Trigonal HgPbSb2 from first principles

This crystal was built from HgSnSb2 (R3m; itself made from GaP by substitution) by replacing Sn by Pb.

Method
The geometry is from LDA (VASP, 500 eV cutoff) under symmetry constraints. Values from the machine-learned potential PET-OMAD-S follow a separate relaxation.

Computing times, on virtual CPUs of a shared server
Method | k-points | One run
LDA (VASP) | 10×10×10 | 2.2 min on 2 CPUs
PET-OMAD-S | n/a | under 1 s on 1 CPU
One run is the wall time to compute the 4-atom cell from scratch, at fixed geometry with those k-points, plus any analysis of its bands, orbitals and charges, which differs between methods.

The density of states is a broadened average over interpolated bands, and can be 20% or more from the value at the Fermi level itself. The Fermi velocity is from interpolated bands, which at times puts it 10 to 20% too low.

Structure
The crystal is trigonal (R3m). Its primitive cell in extended XYZ format, in Å:
4
Lattice="2.3218 4.0215 0 -2.3218 4.0215 0 0 -2.681 7.4443" pbc="T T T"
Pb 0 2.681 3.586
Sb 0 5.362 4.809
Sb 0 2.681 0.692
Hg 0 0 0.218

Properties
Property | LDA | PET-OMAD-S
Formation energy (eV/atom) | 0.140 | 0.162
Volume per atom (Å³) | 34.75 | 35.58
Bulk modulus (GPa) | n/a | 38
Density of states at E_F (states/eV per atom) | 0.23 | n/a
Mean Fermi velocity (10⁵ m/s) | 6.2 | n/a

It has no band gap in LDA.

Stability
At 0 K, PET-OMAD-S finds no imaginary vibration in a supercell of 32 atoms. In LDA it is unstable against its elements.